Crystal record: W4Ru3 (R3m)

W4Ru3 was modelled from W4Mo3 (R3m; itself made from W by substitution) by replacing Mo by Ru.

The DFT code relaxed the cell in r2SCAN, with the DFT code's soft PAW datasets, plane waves to 500 eV, Gaussian smearing of 0.1 eV. A copy was also relaxed with the hybrid HSE06, PBEsol and the machine-learned potential MACE-MPA-0.

Computing times, on virtual CPUs of a shared AMD EPYC server
Method | k-points | One run
r2SCAN | 11×11×11 | 2.6 min on 1 CPU
PBEsol | 11×11×11 | 77 s on 1 CPU
r2SCAN+D3(BJ)-ATM+SOC | 11×11×11 | 2.6 min on 4 CPUs
HSE06 | 9×9×9 | 56 s on 12 CPUs
MACE-MPA-0 | n/a | under 1 s on 1 CPU
One run is the wall time to compute the 7-atom cell from scratch, at fixed geometry with those k-points, plus any analysis of its bands, orbitals and charges, which differs between methods.

HSE06 tends to make a metal's bands too wide and its moments too large, so a GGA is often nearer to measurement. The density of states is a broadened average over interpolated bands, and can be 20% or more from the value at the Fermi level itself.

Trigonal, R3m (No. 160, hexagonal axes), with a = 4.405 Å, c = 18.980 Å
Ru 3a (0, 0, 0.2878), 3a (0, 0, 0.8654), 3a (0, 0, 0.1306)
W 3a (0, 0, 0.9995), 3a (0, 0, 0.5701), 3a (0, 0, 0.4348), 3a (0, 0, 0.7118)

At 0 K, PBEsol finds an imaginary vibration in a supercell of 448 atoms, which may only come from too few k-points. In r2SCAN it is unstable against its elements.

Property | r2SCAN | HSE06 | PBEsol | MACE-MPA-0
Formation energy (eV/atom) | 0.193 | 0.167 | 0.207 | 0.181
Volume per atom (Å³) | 15.19 | 15.07 | 14.97 | 15.09
Bulk modulus (GPa) | n/a | n/a | 287 | 275
Density of states at E_F (states/eV per atom) | 0.91 | 0.53 | 1.05 | n/a
Shear modulus (GPa) | n/a | n/a | 70 | 55
Debye temperature from elasticity (K) | n/a | n/a | 281 | 250
Highest phonon at Γ (cm⁻¹) | n/a | n/a | 215 | 181

It has no band gap in r2SCAN, and the states at the Fermi level are mainly Ru d and W d. It has none in HSE06 either.